Relaxed structures: RhPt

One point defect at a time was put into RhPt: Rh vacancy; Pt-on-Rh antisite; H interstitial. The perfect cell has 32 atoms. Its lattice was held, and the atoms relaxed.

A neutral Rh vacancy in RhPt (R-3m), 32-atom cell, relaxed in PBEsol (VASP):
{"group": "R-3m", "cell": {"a": 10.913, "c": 13.276}, "sites": [["Pt", "3b", 0, 0, 0.5], ["Pt", "9d", 0, 0.5, 0.5], ["Pt", "18g", 0, 0.2506, 0.5], ["Pt", "18h", 0.0822, 0.1643, 0.1624], ["Rh", "9e", 0, 0.5, 0], ["Rh", "18f", 0, 0.251, 0], ["Rh", "18h", 0.0829, 0.1657, 0.6679]]}

A neutral Pt-on-Rh antisite in RhPt (R-3m), 32-atom cell, relaxed in PBEsol (VASP):
{"group": "R-3m", "cell": {"a": 10.913, "c": 13.276}, "sites": [["Pt", "3a", 0, 0, 0], ["Pt", "3b", 0, 0, 0.5], ["Pt", "9d", 0, 0.5, 0.5], ["Pt", "18g", 0, 0.2496, 0.5], ["Pt", "18h", 0.0838, 0.1677, 0.1676], ["Rh", "9e", 0, 0.5, 0], ["Rh", "18f", 0, 0.2519, 0], ["Rh", "18h", 0.0832, 0.1664, 0.6664]]}

A neutral H interstitial in RhPt (R-3m), 32-atom cell, relaxed in PBEsol (VASP):
{"group": "R3m", "cell": {"a": 10.913, "c": 13.276}, "sites": [["H", "3a", 0, 0, 0.7792], ["Pt", "3a", 0, 0, 0.9997], ["Pt", "9b", 0.0007, 0.5004, 0.9986], ["Pt", "9b", 0.0844, 0.1689, 0.6641], ["Pt", "9b", 0.1662, 0.0831, 0.3324], ["Pt", "18c", 0.0008, 0.2506, 0.9995], ["Rh", "3a", 0, 0, 0.4987], ["Rh", "9b", 0.0831, 0.1663, 0.1659], ["Rh", "9b", 0.1674, 0.3349, 0.8326], ["Rh", "9b", 0.1728, 0.0864, 0.834], ["Rh", "18c", 0.0838, 0.4162, 0.1654]]}
